Relaxed structures: Pt2AuCu5

In Pt2AuCu5, one Cu atom in 20 (next to 8 Cu and 4 Pt) was replaced by Co, Zn or Pd. All runs used one cell of 32 atoms, in which the atoms and the lattice relaxed.

Pt2AuCu5 (I4/mmm), relaxed in r2SCAN+rVV10:
{"group": "I4/mmm", "cell": {"a": 5.454, "c": 7.059}, "sites": [["Au", "2b", 0, 0, 0.5], ["Cu", "2a", 0, 0, 0], ["Cu", "8f", 0.25, 0.25, 0.25], ["Pt", "4c", 0, 0.5, 0]]}

Pt2AuCu5 (I4/mmm), relaxed in HSE06:
{"group": "I4/mmm", "cell": {"a": 5.491, "c": 7.19}, "sites": [["Au", "2b", 0, 0, 0.5], ["Cu", "2a", 0, 0, 0], ["Cu", "8f", 0.25, 0.25, 0.25], ["Pt", "4c", 0, 0.5, 0]]}

Pt2AuCu5 (I4/mmm), relaxed in HSEsol:
{"group": "I4/mmm", "cell": {"a": 5.439, "c": 7.082}, "sites": [["Au", "2b", 0, 0, 0.5], ["Cu", "2a", 0, 0, 0], ["Cu", "8f", 0.25, 0.25, 0.25], ["Pt", "4c", 0, 0.5, 0]]}

Co substituting for Cu (next to 8 Cu and 4 Pt) in Pt2AuCu5 (I4/mmm), 1 in 20, spin-polarized, relaxed in r2SCAN:
{"group": "I4/mmm", "cell": {"a": 7.732, "c": 14.259}, "sites": [["Au", "4c", 0, 0.5, 0], ["Au", "4e", 0, 0, 0.25], ["Co", "2a", 0, 0, 0], ["Cu", "2b", 0, 0, 0.5], ["Cu", "4d", 0, 0.5, 0.25], ["Cu", "16n", 0, 0.2495, 0.3753], ["Cu", "16n", 0, 0.2511, 0.1257], ["Pt", "8f", 0.25, 0.25, 0.25], ["Pt", "8h", 0.2488, 0.2488, 0]]}

Co substituting for Cu (next to 8 Cu and 4 Pt) in Pt2AuCu5 (I4/mmm), 1 in 20, spin-polarized, relaxed in PBEsol:
{"group": "I4/mmm", "cell": {"a": 7.663, "c": 14.253}, "sites": [["Au", "4c", 0, 0.5, 0], ["Au", "4e", 0, 0, 0.2513], ["Co", "2a", 0, 0, 0], ["Cu", "2b", 0, 0, 0.5], ["Cu", "4d", 0, 0.5, 0.25], ["Cu", "16n", 0, 0.2487, 0.1255], ["Cu", "16n", 0, 0.2499, 0.3757], ["Pt", "8f", 0.25, 0.25, 0.25], ["Pt", "8h", 0.2475, 0.2475, 0]]}

Co substituting for Cu (next to 8 Cu and 4 Pt) in Pt2AuCu5 (I4/mmm), 1 in 20, spin-polarized, relaxed in r2SCAN+rVV10:
{"group": "I4/mmm", "cell": {"a": 7.701, "c": 14.187}, "sites": [["Au", "4c", 0, 0.5, 0], ["Au", "4e", 0, 0, 0.25], ["Co", "2a", 0, 0, 0], ["Cu", "2b", 0, 0, 0.5], ["Cu", "4d", 0, 0.5, 0.25], ["Cu", "16n", 0, 0.2495, 0.3753], ["Cu", "16n", 0, 0.2511, 0.1257], ["Pt", "8f", 0.25, 0.25, 0.25], ["Pt", "8h", 0.2488, 0.2488, 0]]}

Zn substituting for Cu (next to 8 Cu and 4 Pt) in Pt2AuCu5 (I4/mmm), 1 in 20, relaxed in r2SCAN:
{"group": "I4/mmm", "cell": {"a": 7.71, "c": 14.373}, "sites": [["Au", "4c", 0, 0.5, 0], ["Au", "4e", 0, 0, 0.2498], ["Cu", "2b", 0, 0, 0.5], ["Cu", "4d", 0, 0.5, 0.25], ["Cu", "16n", 0, 0.2493, 0.3752], ["Cu", "16n", 0, 0.2529, 0.1264], ["Pt", "8f", 0.25, 0.25, 0.25], ["Pt", "8h", 0.2485, 0.2485, 0], ["Zn", "2a", 0, 0, 0]]}

Zn substituting for Cu (next to 8 Cu and 4 Pt) in Pt2AuCu5 (I4/mmm), 1 in 20, relaxed in PBEsol:
{"group": "I4/mmm", "cell": {"a": 7.662, "c": 14.319}, "sites": [["Au", "4c", 0, 0.5, 0], ["Au", "4e", 0, 0, 0.2497], ["Cu", "2b", 0, 0, 0.5], ["Cu", "4d", 0, 0.5, 0.25], ["Cu", "16n", 0, 0.2493, 0.3751], ["Cu", "16n", 0, 0.2528, 0.1263], ["Pt", "8f", 0.25, 0.25, 0.25], ["Pt", "8h", 0.2489, 0.2489, 0], ["Zn", "2a", 0, 0, 0]]}

Zn substituting for Cu (next to 8 Cu and 4 Pt) in Pt2AuCu5 (I4/mmm), 1 in 20, relaxed in r2SCAN+rVV10:
{"group": "I4/mmm", "cell": {"a": 7.682, "c": 14.291}, "sites": [["Au", "4c", 0, 0.5, 0], ["Au", "4e", 0, 0, 0.2498], ["Cu", "2b", 0, 0, 0.5], ["Cu", "4d", 0, 0.5, 0.25], ["Cu", "16n", 0, 0.2493, 0.3751], ["Cu", "16n", 0, 0.2528, 0.1264], ["Pt", "8f", 0.25, 0.25, 0.25], ["Pt", "8h", 0.2486, 0.2486, 0], ["Zn", "2a", 0, 0, 0]]}

Pd substituting for Cu (next to 8 Cu and 4 Pt) in Pt2AuCu5 (I4/mmm), 1 in 20, relaxed in r2SCAN:
{"group": "I4/mmm", "cell": {"a": 7.792, "c": 14.102}, "sites": [["Au", "4c", 0, 0.5, 0], ["Au", "4e", 0, 0, 0.2479], ["Cu", "2b", 0, 0, 0.5], ["Cu", "4d", 0, 0.5, 0.25], ["Cu", "16n", 0, 0.2496, 0.374], ["Cu", "16n", 0, 0.2544, 0.1254], ["Pd", "2a", 0, 0, 0], ["Pt", "8f", 0.25, 0.25, 0.25], ["Pt", "8h", 0.2449, 0.2449, 0.5]]}

Pd substituting for Cu (next to 8 Cu and 4 Pt) in Pt2AuCu5 (I4/mmm), 1 in 20, relaxed in PBEsol:
{"group": "I4/mmm", "cell": {"a": 7.735, "c": 14.073}, "sites": [["Au", "4c", 0, 0.5, 0], ["Au", "4e", 0, 0, 0.248], ["Cu", "2b", 0, 0, 0.5], ["Cu", "4d", 0, 0.5, 0.25], ["Cu", "16n", 0, 0.2494, 0.3741], ["Cu", "16n", 0, 0.2542, 0.1254], ["Pd", "2a", 0, 0, 0], ["Pt", "8f", 0.25, 0.25, 0.25], ["Pt", "8h", 0.2454, 0.2454, 0.5]]}

Pd substituting for Cu (next to 8 Cu and 4 Pt) in Pt2AuCu5 (I4/mmm), 1 in 20, relaxed in r2SCAN+rVV10:
{"group": "I4/mmm", "cell": {"a": 7.763, "c": 14.02}, "sites": [["Au", "4c", 0, 0.5, 0], ["Au", "4e", 0, 0, 0.2478], ["Cu", "2b", 0, 0, 0.5], ["Cu", "4d", 0, 0.5, 0.25], ["Cu", "16n", 0, 0.2495, 0.374], ["Cu", "16n", 0, 0.2545, 0.1254], ["Pd", "2a", 0, 0, 0], ["Pt", "8f", 0.25, 0.25, 0.25], ["Pt", "8h", 0.245, 0.245, 0.5]]}

Pd substituting for Cu (next to 8 Cu and 4 Pt) in Pt2AuCu5 (I4/mmm), 1 in 20, relaxed in HSE06:
{"group": "I4/mmm", "cell": {"a": 7.831, "c": 14.215}, "sites": [["Au", "4c", 0, 0.5, 0], ["Au", "4e", 0, 0, 0.2481], ["Cu", "2b", 0, 0, 0.5], ["Cu", "4d", 0, 0.5, 0.25], ["Cu", "16n", 0, 0.2494, 0.3741], ["Cu", "16n", 0, 0.2531, 0.125], ["Pd", "2a", 0, 0, 0], ["Pt", "8f", 0.25, 0.25, 0.25], ["Pt", "8h", 0.2449, 0.2449, 0.5]]}

Pd substituting for Cu (next to 8 Cu and 4 Pt) in Pt2AuCu5 (I4/mmm), 1 in 20, relaxed in HSEsol:
{"group": "I4/mmm", "cell": {"a": 7.755, "c": 14.002}, "sites": [["Au", "4c", 0, 0.5, 0], ["Au", "4e", 0, 0, 0.2481], ["Cu", "2b", 0, 0, 0.5], ["Cu", "4d", 0, 0.5, 0.25], ["Cu", "16n", 0, 0.2494, 0.3741], ["Cu", "16n", 0, 0.2535, 0.1251], ["Pd", "2a", 0, 0, 0], ["Pt", "8f", 0.25, 0.25, 0.25], ["Pt", "8h", 0.2452, 0.2452, 0.5]]}
